Relaxed structures: In3GaTe2Se2

A uniaxial stress strained In3GaTe2Se2 along [11-20]. Positive strain is tensile. The atoms and the rest of the lattice relaxed, so that the only stress is the imposed one.

In3GaTe2Se2 (P3m1), -0.8% uniaxial strain along [11-20], relaxed in PBE+D3(BJ) (VASP):
{"group": "Cm", "cell": {"a": 7.148, "b": 4.087, "c": 16.955, "beta": 90.0}, "sites": [["Ga", "2a", 0.1673, 0.5, 0.8318], ["In", "2a", 0.1667, 0.5, 0.6763], ["In", "2a", 0.3332, 0, 0.1673], ["In", "2a", 0.3334, 0, 0.3309], ["Se", "2a", 0.3345, 0, 0.8923], ["Se", "2a", 0.3345, 0, 0.603], ["Te", "2a", 0.1652, 0.5, 0.078], ["Te", "2a", 0.1653, 0.5, 0.4203]]}

In3GaTe2Se2 (P3m1), +0.8% uniaxial strain along [11-20], relaxed in PBE+D3(BJ) (VASP):
{"group": "Cm", "cell": {"a": 7.118, "b": 4.153, "c": 16.888, "beta": 90.01}, "sites": [["Ga", "2a", 0.3341, 0, 0.8322], ["In", "2a", 0.1666, 0.5, 0.1669], ["In", "2a", 0.1666, 0.5, 0.3313], ["In", "2a", 0.3333, 0, 0.676], ["Se", "2a", 0.1679, 0.5, 0.6033], ["Se", "2a", 0.168, 0.5, 0.8922], ["Te", "2a", 0.3317, 0, 0.078], ["Te", "2a", 0.3318, 0, 0.4202]]}

In3GaTe2Se2 (P3m1), +1.6% uniaxial strain along [11-20], relaxed in PBE+D3(BJ) (VASP):
{"group": "Cm", "cell": {"a": 7.103, "b": 4.186, "c": 16.851, "beta": 90.04}, "sites": [["Ga", "2a", 0.3348, 0, 0.8324], ["In", "2a", 0.1665, 0.5, 0.3314], ["In", "2a", 0.1667, 0.5, 0.1666], ["In", "2a", 0.3332, 0, 0.6758], ["Se", "2a", 0.1691, 0.5, 0.6034], ["Se", "2a", 0.1693, 0.5, 0.8922], ["Te", "2a", 0.3301, 0, 0.078], ["Te", "2a", 0.3303, 0, 0.4201]]}

In3GaTe2Se2 (P3m1), +1.6% uniaxial strain along [11-20], other dimensions held, relaxed in PBE+D3(BJ) (VASP):
{"group": "Cm", "cell": {"a": 7.137, "b": 4.186, "c": 16.916, "beta": 90.0}, "sites": [["Ga", "2a", 0.3344, 0, 0.8321], ["In", "2a", 0.1666, 0.5, 0.1669], ["In", "2a", 0.1666, 0.5, 0.3313], ["In", "2a", 0.3333, 0, 0.6759], ["Se", "2a", 0.1685, 0.5, 0.8915], ["Se", "2a", 0.1687, 0.5, 0.604], ["Te", "2a", 0.3309, 0, 0.0788], ["Te", "2a", 0.331, 0, 0.4195]]}
